Relaxed structures: TaSnSe4

In TaSnSe4, a fraction x of the Ta atoms was replaced by V. Every composition used one cell of 12 atoms with 2 of these sites, and the atoms and the lattice relaxed.

TaSnSe4 (C2/m), relaxed in r2SCAN+D3(BJ):
{"group": "C2/m", "cell": {"a": 13.823, "b": 3.657, "c": 6.749, "beta": 118.61}, "sites": [["Se", "4i", 0.126, 0, 0.7796], ["Se", "4i", 0.1271, 0.5, 0.3179], ["Sn", "2a", 0, 0, 0], ["Ta", "2d", 0, 0.5, 0.5]]}

TaSnSe4 (C2/m), relaxed in rVV10:
{"group": "C2/m", "cell": {"a": 13.755, "b": 3.747, "c": 6.935, "beta": 119.93}, "sites": [["Se", "4i", 0.1299, 0, 0.7803], ["Se", "4i", 0.1324, 0.5, 0.3306], ["Sn", "2a", 0, 0, 0], ["Ta", "2d", 0, 0.5, 0.5]]}

TaSnSe4 (started in C2/m), relaxed in HSE06+D3(BJ):
{"group": "P-1", "cell": {"a": 3.585, "b": 6.667, "c": 6.902, "alpha": 61.89, "beta": 74.97, "gamma": 90.0}, "sites": [["Se", "2i", 0.132, 0.7866, 0.7356], ["Se", "2i", 0.3671, 0.6778, 0.2659], ["Sn", "1a", 0, 0, 0], ["Ta", "1e", 0.5, 0.5, 0]]}

TaVSn2Se8 (P-1), spin-polarized, relaxed in rVV10:
{"group": "P-1", "cell": {"a": 7.037, "b": 7.087, "c": 7.453, "alpha": 105.21, "beta": 105.38, "gamma": 113.07}, "sites": [["Se", "2i", 0.0604, 0.331, 0.8469], ["Se", "2i", 0.0686, 0.3265, 0.3495], ["Se", "2i", 0.4793, 0.2216, 0.1795], ["Se", "2i", 0.4793, 0.222, 0.6714], ["Sn", "1a", 0, 0, 0], ["Sn", "1b", 0, 0, 0.5], ["Ta", "1e", 0.5, 0.5, 0], ["V", "1h", 0.5, 0.5, 0.5]]}

TaVSn2Se8 (P-1), spin-polarized, relaxed in HSE06+D3(BJ):
{"group": "P-1", "cell": {"a": 6.892, "b": 6.942, "c": 7.248, "alpha": 105.29, "beta": 105.07, "gamma": 114.85}, "sites": [["Se", "2i", 0.2122, 0.4708, 0.1736], ["Se", "2i", 0.214, 0.4729, 0.6703], ["Se", "2i", 0.3057, 0.0499, 0.3393], ["Se", "2i", 0.3254, 0.0538, 0.8428], ["Sn", "1a", 0, 0, 0], ["Sn", "1b", 0, 0, 0.5], ["Ta", "1e", 0.5, 0.5, 0], ["V", "1h", 0.5, 0.5, 0.5]]}

VSnSe4 (P-1), spin-polarized, relaxed in r2SCAN+D3(BJ):
{"group": "P-1", "cell": {"a": 3.62, "b": 6.594, "c": 6.908, "alpha": 117.78, "beta": 105.18, "gamma": 90.0}, "sites": [["Se", "2i", 0.1255, 0.778, 0.2513], ["Se", "2i", 0.3701, 0.6824, 0.7401], ["Sn", "1a", 0, 0, 0], ["V", "1e", 0.5, 0.5, 0]]}

VSnSe4 (P-1), spin-polarized, relaxed in rVV10:
{"group": "P-1", "cell": {"a": 3.671, "b": 6.809, "c": 6.883, "alpha": 118.17, "beta": 105.46, "gamma": 90.02}, "sites": [["Se", "2i", 0.128, 0.7736, 0.2565], ["Se", "2i", 0.3667, 0.6662, 0.7333], ["Sn", "1a", 0, 0, 0], ["V", "1e", 0.5, 0.5, 0]]}
